Relaxed structures: Ba3Ni

In Ba3Ni, every Ni atom was replaced by Co or Cu. Each began in the structure of Ba3Ni, and the atoms and the lattice relaxed within its symmetry.

Ba3Ni (Cmmm), unstable to distortion according to a learned potential, relaxed in PBEsol:
{"group": "Cmmm", "cell": {"a": 6.261, "b": 13.36, "c": 4.331}, "sites": [["Ba", "2a", 0, 0, 0], ["Ba", "4j", 0, 0.3496, 0.5], ["Ni", "2b", 0, 0.5, 0]]}

Ba3Ni (Cmmm), unstable to distortion according to a learned potential, relaxed in r2SCAN+rVV10:
{"group": "Cmmm", "cell": {"a": 6.345, "b": 13.665, "c": 4.387}, "sites": [["Ba", "2a", 0, 0, 0], ["Ba", "4j", 0, 0.3496, 0.5], ["Ni", "2b", 0, 0.5, 0]]}

Ba3Ni (Cmmm), unstable to distortion according to a learned potential, relaxed in HSE06:
{"group": "Cmmm", "cell": {"a": 6.49, "b": 13.97, "c": 4.478}, "sites": [["Ba", "2a", 0, 0, 0], ["Ba", "4j", 0, 0.3531, 0.5], ["Ni", "2b", 0, 0.5, 0]]}

Ba3Co (Cmmm), unstable to distortion according to a learned potential, relaxed in PBEsol:
{"group": "Cmmm", "cell": {"a": 6.067, "b": 13.464, "c": 4.236}, "sites": [["Ba", "2a", 0, 0, 0], ["Ba", "4j", 0, 0.3533, 0.5], ["Co", "2b", 0, 0.5, 0]]}

Ba3Co (Cmmm), unstable to distortion according to a learned potential, relaxed in r2SCAN+rVV10:
{"group": "Cmmm", "cell": {"a": 6.147, "b": 13.772, "c": 4.29}, "sites": [["Ba", "2a", 0, 0, 0], ["Ba", "4j", 0, 0.3529, 0.5], ["Co", "2b", 0, 0.5, 0]]}

Ba3Co (Cmmm), unstable to distortion according to a learned potential, relaxed in HSE06:
{"group": "Cmmm", "cell": {"a": 6.22, "b": 14.146, "c": 4.387}, "sites": [["Ba", "2a", 0, 0, 0], ["Ba", "4j", 0, 0.3587, 0.5], ["Co", "2b", 0, 0.5, 0]]}

Ba3Cu (Cmmm), unstable to distortion according to a learned potential, relaxed in r2SCAN (doubtful):
{"group": "Cmmm", "cell": {"a": 6.702, "b": 14.021, "c": 4.62}, "sites": [["Ba", "2a", 0, 0, 0], ["Ba", "4j", 0, 0.3458, 0.5], ["Cu", "2b", 0, 0.5, 0]]}

Ba3Cu (Cmmm), unstable to distortion according to a learned potential, relaxed in PBEsol:
{"group": "Cmmm", "cell": {"a": 6.607, "b": 13.199, "c": 4.468}, "sites": [["Ba", "2a", 0, 0, 0], ["Ba", "4j", 0, 0.3406, 0.5], ["Cu", "2b", 0, 0.5, 0]]}

Ba3Cu (Cmmm), unstable to distortion according to a learned potential, relaxed in r2SCAN+rVV10:
{"group": "Cmmm", "cell": {"a": 6.692, "b": 13.7, "c": 4.537}, "sites": [["Ba", "2a", 0, 0, 0], ["Ba", "4j", 0, 0.3423, 0.5], ["Cu", "2b", 0, 0.5, 0]]}

Ba3Cu (Cmmm), unstable to distortion according to a learned potential, relaxed in HSE06:
{"group": "Cmmm", "cell": {"a": 6.808, "b": 14.226, "c": 4.694}, "sites": [["Ba", "2a", 0, 0, 0], ["Ba", "4j", 0, 0.3461, 0.5], ["Cu", "2b", 0, 0.5, 0]]}

Ba3Cu (Cmmm), held on the lattice of Ba3Ni, relaxed in r2SCAN:
{"group": "Cmmm", "cell": {"a": 6.408, "b": 13.874, "c": 4.441}, "sites": [["Ba", "2a", 0, 0, 0], ["Ba", "4j", 0, 0.3408, 0.5], ["Cu", "2b", 0, 0.5, 0]]}

Ba3Cu (Cmmm), held on the lattice of Ba3Ni, relaxed in PBEsol:
{"group": "Cmmm", "cell": {"a": 6.261, "b": 13.362, "c": 4.33}, "sites": [["Ba", "2a", 0, 0, 0], ["Ba", "4j", 0, 0.3384, 0.5], ["Cu", "2b", 0, 0.5, 0]]}

Ba3Cu (Cmmm), held on the lattice of Ba3Ni, relaxed in r2SCAN+rVV10:
{"group": "Cmmm", "cell": {"a": 6.345, "b": 13.67, "c": 4.388}, "sites": [["Ba", "2a", 0, 0, 0], ["Ba", "4j", 0, 0.3382, 0.5], ["Cu", "2b", 0, 0.5, 0]]}

Ba3Cu (Cmmm), held on the lattice of Ba3Ni, relaxed in HSE06:
{"group": "Cmmm", "cell": {"a": 6.489, "b": 13.971, "c": 4.478}, "sites": [["Ba", "2a", 0, 0, 0], ["Ba", "4j", 0, 0.3409, 0.5], ["Cu", "2b", 0, 0.5, 0]]}
